Relaxed structures: In7GaTe3Se5

One point defect at a time was put into In7GaTe3Se5: Se vacancy (site 1 of 5); Se vacancy (site 2 of 5); In vacancy (site 1 of 7). The perfect cell has 48 atoms. Its lattice was held, and the atoms relaxed.

In7GaTe3Se5 (P3m1), relaxed in r2SCAN+D3(BJ):
{"group": "P3m1", "cell": {"a": 4.102, "c": 34.388}, "sites": [["Ga", "1c", "2/3", "1/3", 0.6673], ["In", "1b", "1/3", "2/3", 0.3361], ["In", "1b", "1/3", "2/3", 0.4165], ["In", "1b", "1/3", "2/3", 0.8371], ["In", "1b", "1/3", "2/3", 0.9179], ["In", "1c", "2/3", "1/3", 0.0798], ["In", "1c", "2/3", "1/3", 0.161], ["In", "1c", "2/3", "1/3", 0.5911], ["Se", "1b", "1/3", "2/3", 0.0445], ["Se", "1b", "1/3", "2/3", 0.1965], ["Se", "1b", "1/3", "2/3", 0.5558], ["Se", "1b", "1/3", "2/3", 0.6965], ["Se", "1c", "2/3", "1/3", 0.9534], ["Te", "1c", "2/3", "1/3", 0.2928], ["Te", "1c", "2/3", "1/3", 0.4598], ["Te", "1c", "2/3", "1/3", 0.7939]]}

In7GaTe3Se5 (P3m1), relaxed in rVV10:
{"group": "P3m1", "cell": {"a": 4.197, "c": 34.159}, "sites": [["Ga", "1b", "1/3", "2/3", 0.6686], ["In", "1b", "1/3", "2/3", 0.0788], ["In", "1b", "1/3", "2/3", 0.162], ["In", "1b", "1/3", "2/3", 0.5901], ["In", "1c", "2/3", "1/3", 0.335], ["In", "1c", "2/3", "1/3", 0.4175], ["In", "1c", "2/3", "1/3", 0.8359], ["In", "1c", "2/3", "1/3", 0.9189], ["Se", "1b", "1/3", "2/3", 0.9551], ["Se", "1c", "2/3", "1/3", 0.0427], ["Se", "1c", "2/3", "1/3", 0.1984], ["Se", "1c", "2/3", "1/3", 0.5541], ["Se", "1c", "2/3", "1/3", 0.6985], ["Te", "1b", "1/3", "2/3", 0.2909], ["Te", "1b", "1/3", "2/3", 0.4617], ["Te", "1b", "1/3", "2/3", 0.7919]]}

A neutral Se vacancy (site 1 of 5) in In7GaTe3Se5 (P3m1), 48-atom cell, relaxed in r2SCAN+D3(BJ):
{"group": "P31m", "cell": {"a": 7.105, "c": 34.388}, "sites": [["Ga", "3c", 0, 0.6667, 0.6682], ["In", "1a", 0, 0, 0.3339], ["In", "1a", 0, 0, 0.4146], ["In", "1a", 0, 0, 0.8397], ["In", "1a", 0, 0, 0.9204], ["In", "2b", "1/3", "2/3", 0.3348], ["In", "2b", "1/3", "2/3", 0.4153], ["In", "2b", "1/3", "2/3", 0.8417], ["In", "2b", "1/3", "2/3", 0.9228], ["In", "3c", 0, 0.6667, 0.5918], ["In", "3c", 0, 0.6821, 0.1568], ["In", "3c", 0, 0.7154, 0.0745], ["Se", "1a", 0, 0, 0.198], ["Se", "1a", 0, 0, 0.5565], ["Se", "1a", 0, 0, 0.6975], ["Se", "2b", "1/3", "2/3", 0.0463], ["Se", "2b", "1/3", "2/3", 0.1894], ["Se", "2b", "1/3", "2/3", 0.5565], ["Se", "2b", "1/3", "2/3", 0.6975], ["Se", "3c", 0, 0.671, 0.9576], ["Te", "3c", 0, 0.6638, 0.7977], ["Te", "3c", 0, 0.665, 0.2911], ["Te", "3c", 0, 0.6677, 0.4585]]}

A neutral Se vacancy (site 1 of 5) in In7GaTe3Se5 (P3m1), 48-atom cell, relaxed in rVV10:
{"group": "P31m", "cell": {"a": 7.27, "c": 34.159}, "sites": [["Ga", "3c", 0, 0.6668, 0.6696], ["In", "1a", 0, 0, 0.3318], ["In", "1a", 0, 0, 0.4148], ["In", "1a", 0, 0, 0.8387], ["In", "1a", 0, 0, 0.9214], ["In", "2b", "1/3", "2/3", 0.3331], ["In", "2b", "1/3", "2/3", 0.4158], ["In", "2b", "1/3", "2/3", 0.8414], ["In", "2b", "1/3", "2/3", 0.9249], ["In", "3c", 0, 0.6668, 0.5909], ["In", "3c", 0, 0.6816, 0.1574], ["In", "3c", 0, 0.7178, 0.0724], ["Se", "1a", 0, 0, 0.1997], ["Se", "1a", 0, 0, 0.5546], ["Se", "1a", 0, 0, 0.6998], ["Se", "2b", "1/3", "2/3", 0.0451], ["Se", "2b", "1/3", "2/3", 0.1911], ["Se", "2b", "1/3", "2/3", 0.5547], ["Se", "2b", "1/3", "2/3", 0.6997], ["Se", "3c", 0, 0.6729, 0.9602], ["Te", "3c", 0, 0.6627, 0.7964], ["Te", "3c", 0, 0.6642, 0.2883], ["Te", "3c", 0, 0.6681, 0.4598]]}

A neutral Se vacancy (site 2 of 5) in In7GaTe3Se5 (P3m1), 48-atom cell, relaxed in r2SCAN+D3(BJ):
{"group": "P31m", "cell": {"a": 7.105, "c": 34.388}, "sites": [["Ga", "3c", 0, 0.6668, 0.6665], ["In", "1a", 0, 0, 0.3335], ["In", "1a", 0, 0, 0.4139], ["In", "1a", 0, 0, 0.8387], ["In", "1a", 0, 0, 0.9198], ["In", "2b", "1/3", "2/3", 0.3316], ["In", "2b", "1/3", "2/3", 0.4123], ["In", "2b", "1/3", "2/3", 0.8383], ["In", "2b", "1/3", "2/3", 0.9192], ["In", "3c", 0, 0.6668, 0.5901], ["In", "3c", 0, 0.6814, 0.084], ["In", "3c", 0, 0.7144, 0.1663], ["Se", "1a", 0, 0, 0.0433], ["Se", "1a", 0, 0, 0.5546], ["Se", "1a", 0, 0, 0.6958], ["Se", "2b", "1/3", "2/3", 0.0514], ["Se", "2b", "1/3", "2/3", 0.1952], ["Se", "2b", "1/3", "2/3", 0.5547], ["Se", "2b", "1/3", "2/3", 0.6958], ["Se", "3c", 0, 0.6654, 0.9549], ["Te", "3c", 0, 0.6643, 0.4562], ["Te", "3c", 0, 0.6674, 0.795], ["Te", "3c", 0, 0.6705, 0.2888]]}

A neutral Se vacancy (site 2 of 5) in In7GaTe3Se5 (P3m1), 48-atom cell, relaxed in rVV10:
{"group": "P31m", "cell": {"a": 7.27, "c": 34.159}, "sites": [["Ga", "3c", 0, 0.6669, 0.6677], ["In", "1a", 0, 0, 0.3325], ["In", "1a", 0, 0, 0.415], ["In", "1a", 0, 0, 0.8381], ["In", "1a", 0, 0, 0.9214], ["In", "2b", "1/3", "2/3", 0.3294], ["In", "2b", "1/3", "2/3", 0.4125], ["In", "2b", "1/3", "2/3", 0.8375], ["In", "2b", "1/3", "2/3", 0.9206], ["In", "3c", 0, 0.6669, 0.5891], ["In", "3c", 0, 0.6804, 0.0832], ["In", "3c", 0, 0.7154, 0.168], ["Se", "1a", 0, 0, 0.0417], ["Se", "1a", 0, 0, 0.5526], ["Se", "1a", 0, 0, 0.6981], ["Se", "2b", "1/3", "2/3", 0.0496], ["Se", "2b", "1/3", "2/3", 0.1972], ["Se", "2b", "1/3", "2/3", 0.5528], ["Se", "2b", "1/3", "2/3", 0.698], ["Se", "3c", 0, 0.6651, 0.9573], ["Te", "3c", 0, 0.6629, 0.4575], ["Te", "3c", 0, 0.6675, 0.7935], ["Te", "3c", 0, 0.6726, 0.286]]}

A neutral In vacancy (site 1 of 7) in In7GaTe3Se5 (P3m1), 48-atom cell, spin-polarized, relaxed in r2SCAN+D3(BJ):
{"group": "P31m", "cell": {"a": 7.105, "c": 34.388}, "sites": [["Ga", "1a", 0, 0, 0.6666], ["Ga", "2b", "1/3", "2/3", 0.6666], ["In", "1a", 0, 0, 0.0499], ["In", "1a", 0, 0, 0.5901], ["In", "2b", "1/3", "2/3", 0.0925], ["In", "2b", "1/3", "2/3", 0.1767], ["In", "2b", "1/3", "2/3", 0.5901], ["In", "3c", 0, 0.3289, 0.3309], ["In", "3c", 0, 0.3303, 0.8411], ["In", "3c", 0, 0.3317, 0.4116], ["In", "3c", 0, 0.3366, 0.9222], ["Se", "1a", 0, 0, 0.9583], ["Se", "2b", "1/3", "2/3", 0.9578], ["Se", "3c", 0, 0.2946, 0.1896], ["Se", "3c", 0, 0.3334, 0.5549], ["Se", "3c", 0, 0.3334, 0.696], ["Se", "3c", 0, 0.3584, 0.0484], ["Te", "1a", 0, 0, 0.2862], ["Te", "1a", 0, 0, 0.4558], ["Te", "1a", 0, 0, 0.7969], ["Te", "2b", "1/3", "2/3", 0.2884], ["Te", "2b", "1/3", "2/3", 0.455], ["Te", "2b", "1/3", "2/3", 0.7982]]}

A neutral In vacancy (site 1 of 7) in In7GaTe3Se5 (P3m1), 48-atom cell, spin-polarized, relaxed in rVV10:
{"group": "P31m", "cell": {"a": 7.27, "c": 34.159}, "sites": [["Ga", "1a", 0, 0, 0.6681], ["Ga", "2b", "1/3", "2/3", 0.6681], ["In", "1a", 0, 0, 0.048], ["In", "1a", 0, 0, 0.5894], ["In", "2b", "1/3", "2/3", 0.0922], ["In", "2b", "1/3", "2/3", 0.1787], ["In", "2b", "1/3", "2/3", 0.5894], ["In", "3c", 0, 0.3259, 0.3308], ["In", "3c", 0, 0.3302, 0.4138], ["In", "3c", 0, 0.3319, 0.8384], ["In", "3c", 0, 0.3399, 0.9216], ["Se", "1a", 0, 0, 0.9574], ["Se", "2b", "1/3", "2/3", 0.9587], ["Se", "3c", 0, 0.2923, 0.1915], ["Se", "3c", 0, 0.3334, 0.6983], ["Se", "3c", 0, 0.3335, 0.5533], ["Se", "3c", 0, 0.3594, 0.0466], ["Te", "1a", 0, 0, 0.2841], ["Te", "1a", 0, 0, 0.4592], ["Te", "1a", 0, 0, 0.794], ["Te", "2b", "1/3", "2/3", 0.2881], ["Te", "2b", "1/3", "2/3", 0.4576], ["Te", "2b", "1/3", "2/3", 0.7945]]}
